Crystal record: CoRuCuAl2 (Pmn21)

This crystal was built from Ru2CuAl2 (I4mm; itself made from Ru2Al3 by substitution) by making a 2 + 2 superlattice of Ru and Co (100) planes.

Structure relaxed by r2SCAN in our DFT code. Also run on that structure: the hybrid HSE06 (our DFT code). Relaxed separately: PBEsol (our DFT code).

Computing times, on virtual CPUs of a shared AMD EPYC server
Method | k-points | One run
r2SCAN (our DFT code) | 12×6×2 | 3.7 min on 8 CPUs
r2SCAN (VASP) | 12×6×2 | not given
PBEsol (our DFT code) | 12×6×2 | 2.7 min on 4 CPUs
r2SCAN+rVV10 (our DFT code) | 12×6×2 | 8.6 min on 4 CPUs
HSE06 (our DFT code) | 11×6×2 | 4.6 min on 16 CPUs
One run is the wall time to compute the 20-atom cell from scratch, at fixed geometry with those k-points, plus any analysis of its bands, orbitals and charges, which differs between methods.

r2SCAN tends to overstate a metal's moments. HSE06 tends to make a metal's bands too wide and its moments too large, so a GGA is often nearer to measurement. The density of states is a broadened average over interpolated bands, and can be 20% or more from the value at the Fermi level itself. The spins were started parallel, and another order may lie lower.

Method | Formation energy (eV/atom) | Spin moment per atom (μB) | Volume per atom (Å³) | Density of states within 0.4 eV of E_F (states/eV per atom)
r2SCAN | −0.357 | 0.17 | 12.44 | 0.58
HSE06 | n/a | 0.27 | n/a | 0.26
PBEsol | −0.351 | 0.03 | 12.23 | 0.79

It has no band gap in r2SCAN, and the states at the Fermi level are mainly Co d and Ru d. It has none in HSE06 either.

At 0 K, the machine-learned potential PET-OMat-S finds no imaginary vibration in a supercell of 40 atoms.

The crystal is orthorhombic (Pmn21). Its primitive cell in POSCAR format:
CoRuCuAl2
1.0
0 2.9247 0
0 0 5.8262
14.5992 0 0
Al Cu Co Ru
8 4 4 4
Direct
0 0.0053 0.0018
0 0.4935 0.0013
0.5 0.2447 0.5018
0.5 0.7565 0.5013
0 0.0085 0.1928
0 0.4949 0.2027
0.5 0.2415 0.6928
0.5 0.7551 0.7027
0 0.0226 0.7988
0 0.4756 0.7979
0.5 0.2274 0.2988
0.5 0.7744 0.2979
0 0.0009 0.405
0.5 0.2491 0.905
0 0.9973 0.6006
0.5 0.2527 0.1006
0 0.5004 0.3967
0.5 0.7496 0.8967
0 0.5034 0.6026
0.5 0.7466 0.1026